LiAgHgSnS3Te (Cm)

LiAgHgSnS3Te was built from Ag2HgSnS3Te (Cm) by replacing 50% of the Ag by Li in an ordered pattern, then rearranging the Sn and Hg atoms into a pattern of space group Cm.

We optimised the atoms and lattice with plane-wave r2SCAN in VASP, keeping the symmetry. We then ran the hybrid HSE06 (VASP) on the result. For comparison we relaxed it with PBEsol (VASP).

Computing times, on virtual CPUs of a shared Intel Xeon server
Method | k-points | One run
r2SCAN (VASP) | 4×4×3 | not given
r2SCAN (GPAW) | 4×4×3 | 21 min on 8 CPUs
PBEsol (VASP) | 4×4×3 | not given
r2SCAN+D3(BJ) (VASP) | 4×4×3 | not given
TASK (VASP) | 4×4×3 | not given
TPSSh (VASP) | 2×2×2 | not given
HSE06 (VASP) | 2×2×2 | not given
One run is the wall time to compute the 16-atom cell from scratch, at fixed geometry with those k-points, plus any analysis of its bands, orbitals and charges, which differs between methods.

Spin-orbit coupling is left out of the properties listed below, though the crystal holds Hg and Te. The formation energy's elemental references include the S8 molecule.

Method | Band gap (eV) | Formation energy (eV/atom) | Volume per atom (Å³) | Harmonic-mean electron mass (m_e)
r2SCAN | 0.35 | −0.484 | 26.16 | 0.153
HSE06 | 0.81 | n/a | n/a | n/a
PBEsol | 0.04 | −0.391 | 25.26 | n/a

In r2SCAN the gap is nearly direct in this ordered cell; the valence edge is mainly S p and Te p.

At 0 K, the machine-learned potential PET-OMat-S finds no imaginary vibration at the zone centre. In r2SCAN another ordering, of space group P1, lies 41 meV/atom lower.

The crystal is monoclinic (Cm). Its primitive cell in extended XYZ format, in Å:
16
Lattice="-4.2458 -0.0416 5.9504 4.2413 0.0057 5.9537 -0.0462 8.286 -0.0226" pbc="T T T"
S -0.006 0.03 1.867
S -0.032 4.23 7.519
S 2.167 2.036 4.664
S -2.105 6.338 4.664
S 2.02 6.361 4.665
S -2.203 2.011 4.662
Li -0.041 5.921 5.887
Li -0.019 1.688 11.89
Ag -0.021 2.307 5.945
Ag 4.2 6.399 5.937
Sn -2.047 0.035 3.33
Sn 2.033 0.058 3.332
Hg -2.085 4.213 8.906
Hg 2.02 4.236 8.907
Te -0.054 8.224 7.499
Te -0.028 4.036 1.37